Relaxed structures: InBAsSb

In InBAsSb, every In atom was replaced by Al or Ga. Each began in the structure of InBAsSb, and the atoms and the lattice relaxed within its symmetry.

InBAsSb (Pmm2), unstable to distortion according to a learned potential, relaxed in r2SCAN (VASP):
{"group": "Pmm2", "cell": {"a": 3.46, "b": 4.072, "c": 6.488}, "sites": [["As", "1d", 0.5, 0.5, 0.4458], ["B", "1b", 0, 0.5, 0.2687], ["In", "1c", 0.5, 0, 0.7084], ["Sb", "1a", 0, 0, 0.0772]]}

InBAsSb (Pmm2), unstable to distortion according to a learned potential, relaxed in PBEsol (VASP):
{"group": "Pmm2", "cell": {"a": 3.432, "b": 4.058, "c": 6.45}, "sites": [["As", "1d", 0.5, 0.5, 0.4453], ["B", "1b", 0, 0.5, 0.267], ["In", "1c", 0.5, 0, 0.7082], ["Sb", "1a", 0, 0, 0.0795]]}

GaBAsSb (Pmm2), held on the lattice of InBAsSb, relaxed in r2SCAN (VASP):
{"group": "Pmm2", "cell": {"a": 3.46, "b": 4.072, "c": 6.488}, "sites": [["As", "1d", 0.5, 0.5, 0.4576], ["B", "1b", 0, 0.5, 0.2731], ["Ga", "1c", 0.5, 0, 0.7048], ["Sb", "1a", 0, 0, 0.0644]]}

GaBAsSb (Pmm2), held on the lattice of InBAsSb, relaxed in PBEsol (VASP):
{"group": "Pmm2", "cell": {"a": 3.432, "b": 4.058, "c": 6.449}, "sites": [["As", "1d", 0.5, 0.5, 0.4572], ["B", "1b", 0, 0.5, 0.2716], ["Ga", "1c", 0.5, 0, 0.7046], ["Sb", "1a", 0, 0, 0.0666]]}
